Relaxed structures: VIr8Ni2

Films of VIr8Ni2 with (100) faces were cut to different thicknesses. Each has the bulk's composition, and bare surfaces. Indices refer to the conventional cell of the ordered crystal (C2/m). The in-plane lattice was held at the bulk's, and all atoms relaxed.

VIr8Ni2 (C2/m), relaxed in PBEsol:
{"group": "C2/m", "cell": {"a": 13.535, "b": 3.767, "c": 5.976, "beta": 105.77}, "sites": [["Ir", "4i", 0.0433, 0.5, 0.7316], ["Ir", "4i", 0.0936, 0, 0.4538], ["Ir", "4i", 0.1355, 0.5, 0.18], ["Ir", "4i", 0.1817, 0, 0.9093], ["Ni", "4i", 0.2265, 0.5, 0.6325], ["V", "2a", 0, 0, 0]]}

The (100) surface of VIr8Ni2 (C2/m), 6.5 Å film, relaxed in r2SCAN:
11
Lattice="5.9998 0.0003 0 -0.0002 3.7824 0 0 0 18.9007" pbc="T T F"
Ni 1.134 0 6.709
Ir 5.384 1.891 7.174
Ir 3.579 0 7.695
Ir 1.795 1.891 8.204
Ir 5.914 0 8.89
V 4.153 1.891 9.45
Ir 2.393 0 10.011
Ir 0.512 1.891 10.697
Ir 4.727 0 11.206
Ir 2.922 1.891 11.727
Ni 1.172 0 12.192

The (100) surface of VIr8Ni2 (C2/m), 6.5 Å film, relaxed in PBEsol:
11
Lattice="5.9764 0.0003 0 -0.0002 3.7667 0 0 0 18.9007" pbc="T T F"
Ni 1.129 0 6.712
Ir 5.36 1.884 7.179
Ir 3.564 0 7.699
Ir 1.784 1.883 8.212
Ir 5.891 0 8.893
V 4.137 1.884 9.45
Ir 2.383 0 10.008
Ir 0.513 1.883 10.689
Ir 4.71 0 11.202
Ir 2.914 1.883 11.722
Ni 1.168 0 12.189

The (100) surface of VIr8Ni2 (C2/m), 13.0 Å film, relaxed in r2SCAN:
22
Lattice="5.9998 0.0003 0 -0.0002 3.7824 0 0 0 25.4133" pbc="T T F"
Ni 1.147 0 6.701
Ir 5.392 1.891 7.149
Ir 3.574 0 7.689
Ir 1.786 1.891 8.214
Ir 5.912 0 8.888
V 4.146 1.891 9.355
Ir 2.383 0 10.018
Ir 0.536 1.891 10.675
Ir 4.731 0 11.224
Ir 2.941 1.891 11.812
Ni 1.119 0 12.4
Ni 5.341 1.891 13.013
Ir 3.518 0 13.602
Ir 1.728 1.891 14.189
Ir 5.923 0 14.739
Ir 4.076 1.891 15.395
V 2.313 0 16.058
Ir 0.548 1.891 16.526
Ir 4.674 0 17.199
Ir 2.885 1.891 17.724
Ir 1.068 0 18.264
Ni 5.312 1.891 18.713

The (100) surface of VIr8Ni2 (C2/m), 13.0 Å film, relaxed in PBEsol:
22
Lattice="5.9764 0.0003 0 -0.0002 3.7667 0 0 0 25.4133" pbc="T T F"
Ni 1.138 0 6.714
Ir 5.366 1.884 7.166
Ir 3.557 0 7.705
Ir 1.775 1.883 8.228
Ir 5.886 0 8.901
V 4.13 1.884 9.374
Ir 2.371 0 10.027
Ir 0.534 1.883 10.678
Ir 4.713 0 11.229
Ir 2.928 1.883 11.814
Ni 1.116 0 12.401
Ni 5.318 1.884 13.012
Ir 3.506 0 13.599
Ir 1.721 1.883 14.184
Ir 5.9 0 14.736
Ir 4.063 1.884 15.386
V 2.304 0 16.04
Ir 0.548 1.883 16.512
Ir 4.659 0 17.186
Ir 2.877 1.883 17.708
Ir 1.068 0 18.247
Ni 5.296 1.884 18.7

The (100) surface of VIr8Ni2 (C2/m), 19.5 Å film, relaxed in r2SCAN:
33
Lattice="5.9998 0.0003 0 -0.0002 3.7824 0 0 0 31.926" pbc="T T F"
Ni 1.149 0 6.69
Ir 5.392 1.891 7.136
Ir 3.577 0 7.676
Ir 1.788 1.891 8.202
Ir 5.913 0 8.876
V 4.147 1.891 9.339
Ir 2.389 0 10.006
Ir 0.537 1.891 10.661
Ir 4.733 0 11.211
Ir 2.936 1.891 11.808
Ni 1.115 0 12.385
Ni 5.346 1.891 12.998
Ir 3.518 0 13.596
Ir 1.729 1.891 14.188
Ir 5.929 0 14.734
Ir 4.077 1.891 15.4
V 2.306 0 15.963
Ir 0.536 1.891 16.526
Ir 4.683 0 17.192
Ir 2.883 1.891 17.738
Ir 1.095 0 18.33
Ni 5.266 1.891 18.928
Ni 3.498 0 19.541
Ir 1.676 1.891 20.118
Ir 5.879 0 20.715
Ir 4.076 1.891 21.265
Ir 2.224 0 21.92
V 0.466 1.891 22.587
Ir 4.7 0 23.05
Ir 2.825 1.891 23.724
Ir 1.036 0 24.25
Ir 5.22 1.891 24.79
Ni 3.463 0 25.236

The (100) surface of VIr8Ni2 (C2/m), 19.5 Å film, relaxed in PBEsol:
33
Lattice="5.9764 0.0003 0 -0.0002 3.7667 0 0 0 31.926" pbc="T T F"
Ni 1.139 0 6.715
Ir 5.364 1.884 7.165
Ir 3.557 0 7.704
Ir 1.775 1.883 8.227
Ir 5.886 0 8.9
V 4.13 1.884 9.372
Ir 2.374 0 10.027
Ir 0.533 1.883 10.675
Ir 4.712 0 11.227
Ir 2.923 1.883 11.822
Ni 1.111 0 12.398
Ni 5.322 1.884 13.009
Ir 3.504 0 13.604
Ir 1.72 1.883 14.194
Ir 5.904 0 14.742
Ir 4.06 1.884 15.4
V 2.297 0 15.963
Ir 0.534 1.883 16.526
Ir 4.667 0 17.184
Ir 2.874 1.883 17.732
Ir 1.09 0 18.322
Ni 5.249 1.884 18.917
Ni 3.484 0 19.528
Ir 1.672 1.883 20.104
Ir 5.859 0 20.699
Ir 4.062 1.884 21.251
Ir 2.221 0 21.899
V 0.465 1.883 22.554
Ir 4.685 0 23.026
Ir 2.819 1.883 23.699
Ir 1.037 0 24.222
Ir 5.206 1.884 24.761
Ni 3.456 0 25.211
